Relaxed structures: CdZnO2

One point defect at a time was put into CdZnO2: Cd-on-Zn antisite (site 2 of 3); Cd vacancy (site 2 of 3). The perfect cell has 36 atoms. Its lattice was held, and the atoms relaxed.

A neutral Cd-on-Zn antisite (site 2 of 3) in CdZnO2 (P3m1), 36-atom cell, relaxed in PBEsol (VASP):
{"group": "P31m", "cell": {"a": 5.864, "c": 16.869}, "sites": [["Cd", "1a", 0, 0, 0.4838], ["Cd", "1a", 0, 0, 0.8327], ["Cd", "2b", "1/3", "2/3", 0.8409], ["Cd", "3c", 0, 0.6566, 0.6562], ["Cd", "3c", 0, 0.6726, 0.0205], ["O", "1a", 0, 0, 0.302], ["O", "1a", 0, 0, 0.612], ["O", "1a", 0, 0, 0.962], ["O", "2b", "1/3", "2/3", 0.2969], ["O", "2b", "1/3", "2/3", 0.5983], ["O", "2b", "1/3", "2/3", 0.9689], ["O", "3c", 0, 0.6393, 0.4461], ["O", "3c", 0, 0.66, 0.7844], ["O", "3c", 0, 0.669, 0.1506], ["Zn", "1a", 0, 0, 0.1855], ["Zn", "2b", "1/3", "2/3", 0.1813], ["Zn", "2b", "1/3", "2/3", 0.4832], ["Zn", "3c", 0, 0.661, 0.3307]]}

A neutral Cd vacancy (site 2 of 3) in CdZnO2 (P3m1), 36-atom cell, spin-polarized, relaxed in PBEsol (VASP):
{"group": "P31m", "cell": {"a": 5.864, "c": 16.869}, "sites": [["Cd", "2b", "1/3", "2/3", 0.8368], ["Cd", "3c", 0, 0.6655, 0.0199], ["Cd", "3c", 0, 0.6682, 0.6545], ["O", "1a", 0, 0, 0.3003], ["O", "1a", 0, 0, 0.5978], ["O", "1a", 0, 0, 0.9763], ["O", "2b", "1/3", "2/3", 0.3019], ["O", "2b", "1/3", "2/3", 0.598], ["O", "2b", "1/3", "2/3", 0.9651], ["O", "3c", 0, 0.6523, 0.7798], ["O", "3c", 0, 0.6643, 0.1528], ["O", "3c", 0, 0.667, 0.45], ["Zn", "1a", 0, 0, 0.1822], ["Zn", "1a", 0, 0, 0.4822], ["Zn", "2b", "1/3", "2/3", 0.1844], ["Zn", "2b", "1/3", "2/3", 0.4826], ["Zn", "3c", 0, 0.6675, 0.3326]]}
